Tetragonal Co2InGe6 from first principles

The starting structure is that of LiPd2Sn6 (P4/mbm), with Pd replaced by Co, Sn replaced by Ge, and Li replaced by In.

VASP relaxed the atoms and the lattice in PBE, with PBE PAW potentials (Co, Ge_d, In_d), a 520 eV cutoff, Gaussian smearing of 0.1 eV and 4×4×3 k-points along the computed cell's own vectors. The spins are collinear and spin–orbit coupling is left out, so no moment has an orbital part. An atom's moment is the part within a sphere round it, so the atoms' moments needn't add up to the cell's.

Computing times, on virtual CPUs of a shared Intel Xeon server
Method | k-points | Work | Runs | Total CPU time
PBE (VASP) | 4×4×3 | 1 cell of 18 atoms, relaxed | 4 | 87 min
A total includes any relaxation, mostly from another method's geometry, and further runs for band edges, spin states, other properties or references, whose cells and meshes can differ.

A machine-learned potential finds that the relaxed structure, once disturbed, distorts and gains about 46 meV per atom or more. The PBE formation energy is against the pure elements, each relaxed by the same method, and has no fitted corrections. In a test on known compounds, such values lay typically 0.05 eV per atom from measured enthalpies, and over 0.18 in one case of ten.

The crystal is tetragonal, P4/mbm (No. 127), with a = 6.101 Å, c = 8.207 Å. These and the sites are of the conventional cell, and the computed one has 18 atoms.

Element | Site | Position | Spin moment in PBE (μB)
Co | 4e | 0, 0, 0.1705 | 0.00
Ge | 4g | 0.3338, 0.1662, 0 | 0.00
Ge | 8k | 0.1485, 0.3515, 0.2832 | 0.00
In | 2b | 0, 0, 1/2 | 0.00

Property | Method and value
Net spin moment of the 18-atom cell | PBE gives 0.02 μB
Formation energy | PBE gives 0.080 eV/atom
Volume | PBE gives 16.97 Å³ per atom

In PBE the state given has no atom with a moment of 0.1 μB or more, and no gap or one of under 0.1 eV. Its spins started with sizes of 2.5 μB on Co. The crystal was first relaxed from a start with parallel spins, and two other patterns of signs were then tried at that geometry. Both ended with much the same moments as the first. An order that wasn't tried may lie lower. The relaxation kept the symmetry of the atoms and their starting spins. Any distortions of under 0.02 Å were then averaged out.

As the formation energy is positive, the crystal is unstable against its elements in this method.